Relaxed structures: MgZn3SeTe3

In MgZn3SeTe3, one Se atom in 4 was replaced by As or I. All runs used one cell of 32 atoms, in which the atoms and the lattice relaxed.

MgZn3SeTe3 (R3m), relaxed in r2SCAN (VASP):
{"group": "R3m", "cell": {"a": 4.301, "c": 42.038}, "sites": [["Mg", "3a", 0, 0, 0.6205], ["Se", "3a", 0, 0, 0.9359], ["Te", "3a", 0, 0, 0.1892], ["Te", "3a", 0, 0, 0.4384], ["Te", "3a", 0, 0, 0.6873], ["Zn", "3a", 0, 0, 0.1262], ["Zn", "3a", 0, 0, 0.3754], ["Zn", "3a", 0, 0, 0.8772]]}

As substituting for Se in MgZn3SeTe3 (R3m), 1 in 4, spin-polarized, relaxed in r2SCAN (VASP):
{"group": "R3m", "cell": {"a": 8.579, "c": 42.254}, "sites": [["As", "3a", 0, 0, 0.4368], ["Mg", "3a", 0, 0, 0.1198], ["Mg", "9b", 0.0035, 0.5017, 0.1198], ["Se", "9b", 0.0001, 0.5001, 0.4355], ["Te", "3a", 0, 0, 0.1869], ["Te", "3a", 0, 0, 0.689], ["Te", "3a", 0, 0, 0.9386], ["Te", "9b", 0.1667, 0.3334, 0.2713], ["Te", "9b", 0.1675, 0.3351, 0.022], ["Te", "9b", 0.1678, 0.3355, 0.5206], ["Zn", "3a", 0, 0, 0.3811], ["Zn", "3a", 0, 0, 0.6265], ["Zn", "3a", 0, 0, 0.8763], ["Zn", "9b", 0.1671, 0.3343, 0.2084], ["Zn", "9b", 0.1671, 0.3343, 0.9599], ["Zn", "9b", 0.1674, 0.3348, 0.7108]]}

As substituting for Se in MgZn3SeTe3 (R3m), 1 in 4, spin-polarized, relaxed in PBEsol (Quantum ESPRESSO):
{"group": "R3m", "cell": {"a": 8.532, "c": 41.994}, "sites": [["As", "3a", 0, 0, 0.563], ["Mg", "3a", 0, 0, 0.8802], ["Mg", "9b", 0.1681, 0.3362, 0.2134], ["Se", "9b", 0.1668, 0.3335, 0.8981], ["Te", "3a", 0, 0, 0.0613], ["Te", "3a", 0, 0, 0.3112], ["Te", "3a", 0, 0, 0.813], ["Te", "9b", 0.0024, 0.5012, 0.8126], ["Te", "9b", 0.0026, 0.5013, 0.3113], ["Te", "9b", 0.1667, 0.3334, 0.3954], ["Zn", "3a", 0, 0, 0.1236], ["Zn", "3a", 0, 0, 0.3736], ["Zn", "3a", 0, 0, 0.6189], ["Zn", "9b", 0.0008, 0.5004, 0.1248], ["Zn", "9b", 0.0008, 0.5004, 0.3734], ["Zn", "9b", 0.0016, 0.5008, 0.6227]]}

I substituting for Se in MgZn3SeTe3 (R3m), 1 in 4, relaxed in r2SCAN (VASP):
{"group": "R3m", "cell": {"a": 8.704, "c": 42.29}, "sites": [["I", "3a", 0, 0, 0.436], ["Mg", "3a", 0, 0, 0.1215], ["Mg", "9b", 0.184, 0.3679, 0.4572], ["Se", "9b", 0.1681, 0.3361, 0.769], ["Te", "3a", 0, 0, 0.1878], ["Te", "3a", 0, 0, 0.6889], ["Te", "3a", 0, 0, 0.9385], ["Te", "9b", 0.0001, 0.5, 0.1889], ["Te", "9b", 0.0004, 0.5002, 0.939], ["Te", "9b", 0.0083, 0.5042, 0.6886], ["Zn", "3a", 0, 0, 0.3637], ["Zn", "3a", 0, 0, 0.6254], ["Zn", "3a", 0, 0, 0.8762], ["Zn", "9b", 0.0019, 0.501, 0.6253], ["Zn", "9b", 0.0027, 0.5013, 0.8762], ["Zn", "9b", 0.0034, 0.5017, 0.3765]]}

I substituting for Se in MgZn3SeTe3 (R3m), 1 in 4, relaxed in PBEsol (Quantum ESPRESSO):
{"group": "R3m", "cell": {"a": 8.645, "c": 42.032}, "sites": [["I", "3a", 0, 0, 0.5647], ["Mg", "3a", 0, 0, 0.8783], ["Mg", "9b", 0.0346, 0.5173, 0.8761], ["Se", "9b", 0.0035, 0.5017, 0.5648], ["Te", "3a", 0, 0, 0.0616], ["Te", "3a", 0, 0, 0.3114], ["Te", "3a", 0, 0, 0.812], ["Te", "9b", 0.1669, 0.3337, 0.3943], ["Te", "9b", 0.167, 0.334, 0.1442], ["Te", "9b", 0.1709, 0.3418, 0.6449], ["Zn", "3a", 0, 0, 0.1239], ["Zn", "3a", 0, 0, 0.3746], ["Zn", "3a", 0, 0, 0.635], ["Zn", "9b", 0.1676, 0.3351, 0.7079], ["Zn", "9b", 0.168, 0.3361, 0.457], ["Zn", "9b", 0.1685, 0.3369, 0.957]]}
